Ni2Cu3Ag3 (P-6m2)

This crystal was derived from Ir2Cu3Al3 (P-6m2; itself made from IrAl3 by substitution) by replacing Ir by Pt, then replacing Pt by Ni, then replacing Al by Ag.

We optimised the atoms and lattice with plane-wave PBE in VASP, keeping the symmetry. For comparison we relaxed it with the machine-learned potential PET-OMat-S.

Computing times, on virtual CPUs of a shared server
Method | k-points | One run
PBE (VASP) | 10×10×5 | 99 s on 2 CPUs
r2SCAN (VASP) | 10×10×5 | 2.7 min on 8 CPUs
PET-OMat-S | n/a | under 1 s on 1 CPU
One run is the wall time to compute the 8-atom cell from scratch, at fixed geometry with those k-points, plus any analysis of its bands, orbitals and charges, which differs between methods.

A machine-learned potential finds that this structure, once disturbed, distorts and gains at least 118 meV per atom. The density of states is a broadened average over interpolated bands, and can be 20% or more from the value at the Fermi level itself. The properties listed below are for a state with no moment on Ni.

Property | PBE | PET-OMat-S
Formation energy (eV/atom) | 0.272 | 0.273
Volume per atom (Å³) | 14.83 | 14.71
Bulk modulus (GPa) | n/a | 113
Density of states at E_F (states/eV per atom) | 0.51 | n/a

It has no band gap in PBE.

At 0 K, PET-OMat-S finds it unstable, with imaginary vibration at the zone centre (down to 54i cm⁻¹). In PBE it is unstable against its elements.

The crystal is hexagonal (P-6m2). Its primitive cell in POSCAR format:
Ni2Cu3Ag3
1.0
4.2193 0 0
-2.1097 3.654 0
0 0 7.6976
Ag Cu Ni
3 3 2
Direct
0.6667 0.3333 0.5
0.3333 0.6667 0.826
0.3333 0.6667 0.174
0.6667 0.3333 0
0 0 0.3365
0 0 0.6635
0 0 0
0.3333 0.6667 0.5